Sr2CdTeO6 (C2/m)

Sr2CdTeO6 was built from Sr2MgTeO6 (C2/m) by replacing Mg by Cd.

Method
VASP relaxed the cell in PBEsol, with PBE PAW potentials (O, Sr_sv, Cd, Te), a 520 eV cutoff, Gaussian smearing of 0.02 eV. That geometry also served for the hybrid PBE0@PBE (GPAW). A copy was also relaxed with the machine-learned potential SevenNet-0+D3(BJ).

Computing times, on virtual CPUs of a shared server
Method | k-points | One run
PBEsol (VASP) | 5×5×5 | not given
r2SCAN (VASP) | 5×5×5 | not given
PBE0@PBE (GPAW) | 3×3×3 | 3 min on 4 CPUs
SevenNet-0+D3(BJ) | n/a | under 1 s on 1 CPU
One run is the wall time to compute the 10-atom cell from scratch, at fixed geometry with those k-points, plus any analysis of its bands, orbitals and charges, which differs between methods.

A machine-learned potential finds that this structure, once disturbed, distorts and gains at least 10 meV per atom. Spin-orbit coupling is left out of the properties listed below, though the crystal holds Te.

Structure
The crystal is monoclinic (C2/m). Its primitive cell in extended XYZ format, in Å:
10
Lattice="4.9741 -2.8734 0.0081 4.9741 2.8734 0.0081 -3.3424 0 4.812" pbc="T T T"
O 0.434 0 3.288
O 6.172 0 1.54
O 2.736 -1.359 3.983
O 3.87 -1.359 0.845
O 3.87 1.359 0.845
O 2.736 1.359 3.983
Cd -1.671 0 2.406
Sr 4.933 0 3.689
Sr 1.673 0 1.14
Te 4.974 0 0.008

Stability
At 0 K, SevenNet-0+D3(BJ) finds it unstable, with imaginary vibration in a supercell of 80 atoms (down to 75i cm⁻¹).

Properties
Property | PBEsol | PBE0@PBE | SevenNet-0+D3(BJ)
Band gap (eV) | 1.75 | 3.96 | n/a
Formation energy (eV/atom) | −2.051 | n/a | −2.086
Volume per atom (Å³) | 13.77 | n/a | 13.96
Bulk modulus (GPa) | n/a | n/a | 114

In PBEsol the gap is indirect; the valence edge is mainly O p; the conduction edge is mainly O p, Cd s and Te s.